Relaxed structures: CuZn2WO6

One point defect at a time was put into CuZn2WO6: O vacancy (site 1 of 6); O vacancy (site 5 of 6); Zn vacancy (5-fold site). The perfect cell has 30 atoms. Its lattice was held, and the atoms relaxed.

CuZn2WO6 (P1), spin-polarized, relaxed in r2SCAN:
30
Lattice="2.5658 3.0323 -4.1871 4.8935 -5.3352 -0.0365 -7.2527 -2.2853 -4.237" pbc="T T T"
O -3.191 -0.316 -7.818
O -1.368 -1.915 -6.823
Zn -4.619 -2.551 -6.109
Zn 0.285 -2.557 -6.105
Zn -2.489 0.297 -6.129
O -0.644 -4.589 -5.965
O -0.634 0.74 -5.924
O -3.382 -3.699 -5.012
O 1.522 -3.705 -5.007
O -3.752 -1.062 -4.961
O 1.152 -1.068 -4.956
O 1.533 1.624 -4.966
W 0.04 -4.96 -4.215
Cu -2.363 -2.289 -4.226
Cu 2.541 -2.295 -4.221
Cu 7.445 -2.301 -4.217
W 0.05 0.369 -4.174
W 4.954 0.363 -4.17
O -1.345 -6.063 -3.693
O -1.335 -0.734 -3.653
O -0.853 -3.354 -3.627
O 4.051 -3.36 -3.622
O 3.569 -0.74 -3.648
O 0.971 -4.953 -2.632
O 0.981 0.376 -2.591
Zn 2.623 -5.595 -1.913
Zn -0.151 -2.741 -1.937
Zn 4.753 -2.747 -1.933
O 1.705 -2.298 -1.733
O 3.49 -4.106 -0.764

CuZn2WO6 (P1), spin-polarized, relaxed in PBEsol:
30
Lattice="2.5482 3.0307 -4.2533 4.8592 -5.3231 -0.0307 -7.196 -2.2699 -4.2892" pbc="T T T"
O -3.183 -0.308 -7.904
O -1.314 -1.902 -6.958
Zn -4.568 -2.527 -6.199
Zn 0.3 -2.534 -6.198
Zn -2.496 0.298 -6.205
O -0.657 -4.582 -6.008
O -0.649 0.734 -5.975
O -3.366 -3.657 -5.081
O 1.501 -3.664 -5.079
O -3.699 -1.041 -5.045
O 1.169 -1.048 -5.043
O 1.51 1.651 -5.047
W 0.035 -4.931 -4.263
Cu -2.337 -2.264 -4.289
Cu 2.531 -2.272 -4.287
W 0.044 0.385 -4.231
W 4.912 0.378 -4.229
O -1.318 -6.065 -3.72
O 3.558 -0.757 -3.686
O -1.309 -0.75 -3.688
O 4.005 -3.354 -3.647
O -0.863 -3.346 -3.649
O 1.005 -4.94 -2.703
O 1.014 0.376 -2.671
Zn 2.62 -5.573 -1.943
Zn -0.176 -2.74 -1.95
Zn 4.691 -2.747 -1.948
O 1.671 -2.304 -1.72
O 3.489 -4.087 -0.789
Cu 4.85 -5.31 -0.032

A neutral O vacancy (site 1 of 6) in CuZn2WO6 (P1), 30-atom cell, spin-polarized, relaxed in r2SCAN:
29
Lattice="2.5658 3.0323 -4.1871 4.8935 -5.3352 -0.0365 -7.2527 -2.2853 -4.237" pbc="T T T"
Cu 0.192 -4.467 -8.39
O -3.189 -0.187 -7.938
O -1.376 -1.911 -6.8
Zn 0.47 -1.898 -6.465
Zn -2.271 -0.008 -6.282
Zn -4.629 -2.468 -5.995
O -0.641 0.713 -5.867
O -0.879 -4.956 -5.698
O 1.438 -3.517 -5.302
O -3.454 -3.685 -5
O -3.624 -0.978 -5.044
O 1.202 -0.998 -4.901
O 1.453 1.591 -4.885
W 0.404 -4.728 -4.462
Cu -2.274 -2.362 -4.27
Cu 2.56 -2.221 -4.196
W 4.874 0.371 -4.217
W 0.078 0.388 -4.062
O 3.963 -3.424 -3.571
O -1.213 -0.895 -3.585
O -0.984 -3.701 -3.473
O 3.548 -0.643 -3.507
O 1.02 -5.035 -2.758
O 0.967 0.292 -2.482
Zn -0.254 -2.653 -1.959
Zn 2.582 -5.711 -1.902
Zn 4.561 -2.787 -1.887
O 1.627 -2.446 -1.75
O 3.465 -4.103 -0.655

A neutral O vacancy (site 1 of 6) in CuZn2WO6 (P1), 30-atom cell, spin-polarized, relaxed in PBEsol:
29
Lattice="2.5482 3.0307 -4.2533 4.8592 -5.3231 -0.0307 -7.196 -2.2699 -4.2892" pbc="T T T"
Cu 0.199 -4.448 -8.515
O -3.191 -0.188 -8.026
O -1.335 -1.889 -6.932
Zn 0.494 -1.905 -6.54
Zn -2.262 -0.051 -6.366
Zn -4.573 -2.454 -6.105
O -0.674 0.729 -5.906
O -0.881 -4.923 -5.749
O 1.432 -3.47 -5.354
O -3.43 -3.647 -5.07
O -3.594 -0.969 -5.107
O 1.211 -0.975 -4.981
O 1.432 1.617 -4.98
W 0.406 -4.699 -4.514
Cu -2.253 -2.349 -4.309
Cu 2.546 -2.201 -4.26
W 4.842 0.386 -4.283
W 0.064 0.4 -4.123
O 3.914 -3.409 -3.597
O -1.187 -0.908 -3.626
O 3.536 -0.664 -3.564
O -0.98 -3.693 -3.503
O 1.045 -5.005 -2.816
O 1 0.324 -2.565
Zn -0.263 -2.649 -1.977
Zn 2.559 -5.7 -1.93
Zn 4.511 -2.788 -1.906
O 1.611 -2.437 -1.75
O 3.462 -4.09 -0.657

A neutral O vacancy (site 5 of 6) in CuZn2WO6 (P1), 30-atom cell, spin-polarized, relaxed in r2SCAN:
29
Lattice="2.5658 3.0323 -4.1871 4.8935 -5.3352 -0.0365 -7.2527 -2.2853 -4.237" pbc="T T T"
O -3.085 -0.213 -7.779
O -1.343 -2.29 -6.926
Zn -2.272 -4.288 -6.691
Zn -4.479 -2.225 -6.219
Zn 0.383 -2.502 -6.101
O -0.571 -4.725 -5.994
Zn -2.527 0.325 -5.938
O -0.651 0.543 -5.895
O -3.362 -3.877 -5.027
O -3.703 -1.049 -4.96
O 1.464 1.707 -4.951
O 1.481 -3.663 -4.917
O 1.181 -1.035 -4.939
W -0.062 -4.939 -4.203
W -4.832 -4.685 -4.234
Cu -2.353 -2.313 -4.196
Cu 2.544 -2.249 -4.152
W 0.021 0.363 -4.052
O -1.484 -6.032 -3.798
O -0.83 -3.35 -3.597
O 4.104 -3.338 -3.592
O -1.366 -0.671 -3.567
O 3.663 -0.745 -3.528
O 0.854 -5.15 -2.608
O 0.998 0.176 -2.534
Zn 2.412 -5.917 -1.965
Zn -0.223 -2.781 -1.832
O 1.678 -2.668 -1.652
Cu 4.749 -5.178 -0.215

A neutral O vacancy (site 5 of 6) in CuZn2WO6 (P1), 30-atom cell, spin-polarized, relaxed in PBEsol:
29
Lattice="2.5482 3.0307 -4.2533 4.8592 -5.3231 -0.0307 -7.196 -2.2699 -4.2892" pbc="T T T"
W -2.289 -1.631 -8.46
O -3.166 -0.211 -7.841
O -1.222 -2.026 -7.021
Zn 0.418 -2.528 -6.224
Zn -4.447 -2.349 -6.235
O -0.594 -4.545 -6.061
Zn -2.512 0.286 -6.021
O -0.658 0.587 -5.955
O -3.384 -3.773 -5.101
O 1.477 -3.649 -5.005
O -3.696 -1.036 -5.047
O 1.212 -1.018 -5.021
O 1.432 1.743 -5.044
W -0.045 -4.893 -4.272
Cu -2.341 -2.305 -4.264
Cu 2.567 -2.251 -4.235
W 0.04 0.34 -4.14
O -1.466 -6.011 -3.93
O 4.022 -3.412 -3.585
O -0.853 -3.348 -3.593
O -1.318 -0.753 -3.645
O 3.745 -0.798 -3.541
O 0.888 -5.098 -2.693
O 1.053 0.218 -2.632
Zn 4.856 -2.164 -2.397
Zn -2.449 -0.572 -1.995
Zn -0.21 -2.756 -1.86
O 1.67 -2.635 -1.621
Cu 4.697 -5.154 -0.221

A neutral Zn vacancy (5-fold site) in CuZn2WO6 (P1), 30-atom cell, spin-polarized, relaxed in r2SCAN:
29
Lattice="2.5658 3.0323 -4.1871 4.8935 -5.3352 -0.0365 -7.2527 -2.2853 -4.237" pbc="T T T"
Cu 0.206 -4.585 -8.457
O -3.213 -0.34 -7.855
O -1.478 -1.89 -6.814
Zn 0.169 -2.636 -6.088
Zn -2.575 0.179 -6.133
O -0.571 -4.59 -5.945
O -0.708 0.56 -5.914
O 1.584 -3.728 -4.951
O -3.324 -3.637 -5.04
O 1.103 -1.258 -4.852
O -3.711 -1.097 -4.911
O 1.597 1.473 -4.814
Cu -2.329 -2.255 -4.27
Cu 2.601 -2.32 -4.31
W 0.14 0.424 -4.339
W 4.94 0.272 -4.236
W 0.071 -4.924 -4.034
O 4.021 -3.377 -3.657
O -1.275 -0.852 -3.671
O 3.521 -0.803 -3.695
O -1.318 -6.062 -3.639
O -0.897 -3.314 -3.59
O 0.928 -4.947 -2.531
O 0.796 0.272 -2.476
Zn -0.089 -1.847 -2.375
Zn 4.835 -2.841 -1.931
Zn 2.581 -0.247 -1.876
O 1.722 -2.25 -1.754
O 3.573 -4.019 -0.663

A neutral Zn vacancy (5-fold site) in CuZn2WO6 (P1), 30-atom cell, spin-polarized, relaxed in PBEsol:
29
Lattice="2.5482 3.0307 -4.2533 4.8592 -5.3231 -0.0307 -7.196 -2.2699 -4.2892" pbc="T T T"
O -3.196 -0.332 -7.945
O -1.426 -1.858 -6.94
Zn 0.174 -2.632 -6.174
Zn -2.586 0.198 -6.219
O -0.583 -4.569 -5.985
O -0.733 0.566 -5.955
O -3.308 -3.615 -5.121
O 1.555 -3.701 -5.017
O -3.677 -1.086 -4.99
O 1.113 -1.234 -4.938
O 1.592 1.501 -4.885
Cu 2.593 -2.306 -4.368
W 0.152 0.414 -4.401
Cu -2.325 -7.584 -4.326
Cu -2.304 -2.245 -4.336
W 4.921 0.289 -4.302
W 0.07 -4.9 -4.085
O -1.3 -6.067 -3.661
O 3.99 -3.373 -3.693
O -1.255 -0.853 -3.708
O 3.511 -0.802 -3.744
O -0.905 -3.305 -3.614
O 0.956 -4.915 -2.592
O 0.807 0.283 -2.537
Zn -0.104 -1.826 -2.39
Zn 4.788 -2.855 -1.972
Zn 2.575 -0.248 -1.927
O 1.688 -2.239 -1.747
O 3.568 -4.014 -0.673
